Relaxed structures: Rh5Ni

Films of Rh5Ni with (110) faces were cut to different thicknesses. Each has the bulk's composition, and bare surfaces. Indices refer to the conventional cell of the ordered crystal (P4/mmm). On the cubic axes of the simpler crystal in which Ni and Rh aren't told apart, (110) is of the type {100}. The in-plane lattice was held at the bulk's, and all atoms relaxed.

The (110) surface of Rh5Ni (P4/mmm), 3.8 Å film, relaxed in r2SCAN:
12
Lattice="11.0259 0 0 0 3.791 0 0 0 14.8838" pbc="T T F"
Rh 1.723 0 6.557
Rh 5.513 0 6.571
Rh 9.303 0 6.557
Ni 0 1.896 6.6
Rh 3.611 1.896 6.578
Rh 7.415 1.896 6.578
Ni 0 0 8.284
Rh 3.611 0 8.305
Rh 7.415 0 8.305
Rh 1.723 1.896 8.327
Rh 5.513 1.896 8.313
Rh 9.303 1.896 8.327

The (110) surface of Rh5Ni (P4/mmm), 3.8 Å film, relaxed in PBEsol:
12
Lattice="11.0033 0 0 0 3.7676 0 0 0 14.8838" pbc="T T F"
Rh 1.733 0 6.563
Rh 5.502 0 6.571
Rh 9.27 0 6.563
Ni 0 1.884 6.609
Rh 3.613 1.884 6.579
Rh 7.391 1.884 6.579
Ni 0 0 8.274
Rh 3.613 0 8.305
Rh 7.391 0 8.305
Rh 1.733 1.884 8.32
Rh 5.502 1.884 8.313
Rh 9.27 1.884 8.32

The (110) surface of Rh5Ni (P4/mmm), 5.7 Å film, relaxed in r2SCAN:
18
Lattice="11.0259 0 0 0 3.791 0 0 0 16.7676" pbc="T T F"
Rh 1.711 0 6.558
Rh 5.513 0 6.571
Rh 9.315 0 6.558
Ni 0 1.896 6.646
Rh 3.63 1.896 6.554
Rh 7.396 1.896 6.554
Ni 0 0 8.384
Rh 3.606 0 8.384
Rh 7.42 0 8.384
Rh 1.744 1.896 8.384
Rh 5.513 1.896 8.384
Rh 9.282 1.896 8.384
Ni 0 1.896 10.121
Rh 1.711 0 10.209
Rh 5.513 0 10.196
Rh 9.315 0 10.209
Rh 3.63 1.896 10.214
Rh 7.396 1.896 10.214

The (110) surface of Rh5Ni (P4/mmm), 5.7 Å film, relaxed in PBEsol:
18
Lattice="11.0033 0 0 0 3.7676 0 0 0 16.7676" pbc="T T F"
Rh 1.72 0 6.568
Rh 5.502 0 6.575
Rh 9.283 0 6.568
Rh 3.627 1.884 6.561
Rh 7.377 1.884 6.561
Ni 0 1.884 6.661
Ni 0 0 8.384
Rh 3.607 0 8.384
Rh 7.396 0 8.384
Rh 1.754 1.884 8.384
Rh 5.502 1.884 8.384
Rh 9.249 1.884 8.384
Ni 0 1.884 10.107
Rh 1.72 0 10.2
Rh 5.502 0 10.193
Rh 9.283 0 10.2
Rh 3.627 1.884 10.207
Rh 7.377 1.884 10.207

The (110) surface of Rh5Ni (P4/mmm), 7.5 Å film, relaxed in r2SCAN:
24
Lattice="11.0259 0 0 0 3.791 0 0 0 18.6515" pbc="T T F"
Rh 1.683 0 6.545
Rh 5.513 0 6.531
Rh 9.343 0 6.545
Rh 3.617 1.896 6.538
Rh 7.409 1.896 6.538
Ni 0 1.896 6.636
Ni 0 0 8.422
Rh 3.62 0 8.353
Rh 7.406 0 8.353
Rh 1.753 1.896 8.381
Rh 5.513 1.896 8.381
Rh 9.272 1.896 8.381
Ni 0 1.896 10.229
Rh 1.753 0 10.271
Rh 5.513 0 10.27
Rh 9.272 0 10.271
Rh 3.62 1.896 10.298
Rh 7.406 1.896 10.298
Ni 0 0 12.015
Rh 3.617 0 12.113
Rh 7.409 0 12.113
Rh 1.683 1.896 12.106
Rh 5.513 1.896 12.121
Rh 9.343 1.896 12.106

The (110) surface of Rh5Ni (P4/mmm), 7.5 Å film, relaxed in PBEsol:
24
Lattice="11.0033 0 0 0 3.7676 0 0 0 18.6515" pbc="T T F"
Rh 5.502 0 6.546
Rh 1.697 0 6.563
Rh 9.306 0 6.563
Rh 3.612 1.884 6.551
Rh 7.391 1.884 6.551
Ni 0 1.884 6.658
Ni 0 0 8.424
Rh 3.618 0 8.36
Rh 7.385 0 8.36
Rh 1.762 1.884 8.384
Rh 5.502 1.884 8.38
Rh 9.241 1.884 8.384
Ni 0 1.884 10.228
Rh 1.762 0 10.267
Rh 5.502 0 10.272
Rh 9.241 0 10.267
Rh 3.618 1.884 10.292
Rh 7.385 1.884 10.292
Ni 0 0 11.993
Rh 3.612 0 12.101
Rh 7.391 0 12.101
Rh 1.697 1.884 12.088
Rh 5.502 1.884 12.106
Rh 9.306 1.884 12.088
